Relaxed structures: CdSn3Zn2O6

In CdSn3Zn2O6, every Cd atom was replaced by Mg or Ge. Each began in the structure of CdSn3Zn2O6, and the atoms and the lattice relaxed within its symmetry.

CdSn3Zn2O6 (P4mm), unstable to distortion according to a learned potential, relaxed in r2SCAN+rVV10 (VASP):
{"group": "P4mm", "cell": {"a": 3.914, "c": 13.043}, "sites": [["Cd", "1a", 0, 0, 0.0591], ["O", "2c", 0, 0.5, 0.3339], ["O", "2c", 0, 0.5, 0.6755], ["O", "2c", 0, 0.5, 0.9862], ["Sn", "1a", 0, 0, 0.7667], ["Sn", "1b", 0.5, 0.5, 0.2528], ["Sn", "1b", 0.5, 0.5, 0.5928], ["Zn", "1a", 0, 0, 0.3736], ["Zn", "1b", 0.5, 0.5, 0.9638]]}

CdSn3Zn2O6 (P4mm), unstable to distortion according to a learned potential, relaxed in rev-vdW-DF2 (VASP):
{"group": "P4mm", "cell": {"a": 3.957, "c": 13.187}, "sites": [["Cd", "1a", 0, 0, 0.0582], ["O", "2c", 0, 0.5, 0.3344], ["O", "2c", 0, 0.5, 0.6758], ["O", "2c", 0, 0.5, 0.9869], ["Sn", "1a", 0, 0, 0.7655], ["Sn", "1b", 0.5, 0.5, 0.2527], ["Sn", "1b", 0.5, 0.5, 0.5926], ["Zn", "1a", 0, 0, 0.3736], ["Zn", "1b", 0.5, 0.5, 0.963]]}

MgSn3Zn2O6 (P4mm), unstable to distortion according to a learned potential, relaxed in r2SCAN+rVV10 (VASP):
{"group": "P4mm", "cell": {"a": 3.88, "c": 13.33}, "sites": [["Mg", "1a", 0, 0, 0.9876], ["O", "2c", 0, 0.5, 0.0046], ["O", "2c", 0, 0.5, 0.3318], ["O", "2c", 0, 0.5, 0.6708], ["Sn", "1a", 0, 0, 0.7566], ["Sn", "1b", 0.5, 0.5, 0.251], ["Sn", "1b", 0.5, 0.5, 0.5858], ["Zn", "1a", 0, 0, 0.3698], ["Zn", "1b", 0.5, 0.5, 0.0347]]}

MgSn3Zn2O6 (P4mm), unstable to distortion according to a learned potential, relaxed in rev-vdW-DF2 (VASP):
{"group": "P4mm", "cell": {"a": 3.927, "c": 13.458}, "sites": [["Mg", "1a", 0, 0, 0.9878], ["O", "2c", 0, 0.5, 0.004], ["O", "2c", 0, 0.5, 0.3325], ["O", "2c", 0, 0.5, 0.6713], ["Sn", "1a", 0, 0, 0.7566], ["Sn", "1b", 0.5, 0.5, 0.2511], ["Sn", "1b", 0.5, 0.5, 0.5869], ["Zn", "1a", 0, 0, 0.3693], ["Zn", "1b", 0.5, 0.5, 0.0327]]}

GeSn3Zn2O6 (P4mm), unstable to distortion according to a learned potential, relaxed in rev-vdW-DF2 (VASP):
{"group": "P4mm", "cell": {"a": 3.857, "c": 13.7}, "sites": [["Ge", "1a", 0, 0, 0.0702], ["O", "2c", 0, 0.5, 0.0016], ["O", "2c", 0, 0.5, 0.3334], ["O", "2c", 0, 0.5, 0.668], ["Sn", "1a", 0, 0, 0.7535], ["Sn", "1b", 0.5, 0.5, 0.25], ["Sn", "1b", 0.5, 0.5, 0.5825], ["Zn", "1a", 0, 0, 0.3706], ["Zn", "1b", 0.5, 0.5, 0.9673]]}

MgSn3Zn2O6 (P4mm), held on the lattice of CdSn3Zn2O6, relaxed in r2SCAN+rVV10 (VASP):
{"group": "P4mm", "cell": {"a": 3.913, "c": 13.053}, "sites": [["Mg", "1a", 0, 0, 0.9901], ["O", "2c", 0, 0.5, 0.0046], ["O", "2c", 0, 0.5, 0.334], ["O", "2c", 0, 0.5, 0.6696], ["Sn", "1a", 0, 0, 0.7563], ["Sn", "1b", 0.5, 0.5, 0.2522], ["Sn", "1b", 0.5, 0.5, 0.5841], ["Zn", "1a", 0, 0, 0.3698], ["Zn", "1b", 0.5, 0.5, 0.0313]]}

MgSn3Zn2O6 (P4mm), held on the lattice of CdSn3Zn2O6, relaxed in rev-vdW-DF2 (VASP):
{"group": "P4mm", "cell": {"a": 3.955, "c": 13.21}, "sites": [["Mg", "1a", 0, 0, 0.9896], ["O", "2c", 0, 0.5, 0.0044], ["O", "2c", 0, 0.5, 0.3347], ["O", "2c", 0, 0.5, 0.6696], ["Sn", "1a", 0, 0, 0.7554], ["Sn", "1b", 0.5, 0.5, 0.2525], ["Sn", "1b", 0.5, 0.5, 0.5844], ["Zn", "1a", 0, 0, 0.3702], ["Zn", "1b", 0.5, 0.5, 0.0305]]}
